Relaxed structures: SnMoO5

Sheets with different numbers of (001) layers were taken from layered SnMoO5, stacked as in the bulk. Indices refer to the conventional cell of the ordered crystal (P21/m). Each sheet stands free in vacuum, and its atoms and in-plane lattice relaxed.

A sheet of SnMoO5 (P21/m), 1 layer, relaxed in rev-vdW-DF2 (VASP):
14
Lattice="3.8881 0 0 0 6.4656 0 0 0 20.4849" pbc="T T F"
O 2.916 2.14 6.459
O 2.916 6.311 7.927
Mo 2.916 1.707 8.079
O 0.972 1.623 8.664
O 2.916 3.376 8.954
Sn 2.916 5.214 9.64
O 0.972 5.561 10.117
O 2.916 0.905 10.368
Sn 0.972 1.252 10.845
O 0.972 3.09 11.531
O 2.916 4.842 11.821
Mo 0.972 4.758 12.406
O 0.972 0.154 12.558
O 0.972 4.326 14.026

A sheet of SnMoO5 (P21/m), 2 layers, relaxed in rev-vdW-DF2 (VASP):
28
Lattice="3.8835 0 0 0 6.4966 0 0 0 27.4713" pbc="T T F"
O 2.913 2.14 6.424
O 2.913 6.346 7.883
Mo 2.913 1.714 8.046
O 0.971 1.624 8.633
O 2.913 3.394 8.898
Sn 2.913 5.236 9.581
O 0.971 5.582 10.077
O 2.913 0.9 10.332
Sn 0.971 1.243 10.824
O 0.971 3.113 11.424
O 2.913 4.85 11.764
Mo 0.971 4.749 12.336
O 0.971 0.111 12.516
O 2.913 2.007 13.513
O 0.971 4.282 13.959
O 2.913 6.178 14.955
Mo 2.913 1.539 15.135
O 0.971 1.439 15.707
O 2.913 3.175 16.047
Sn 2.913 5.046 16.648
O 0.971 5.388 17.139
O 2.913 0.706 17.394
Sn 0.971 1.053 17.89
O 0.971 2.894 18.573
O 2.913 4.665 18.838
Mo 0.971 4.574 19.425
O 0.971 6.439 19.588
O 0.971 4.148 21.048
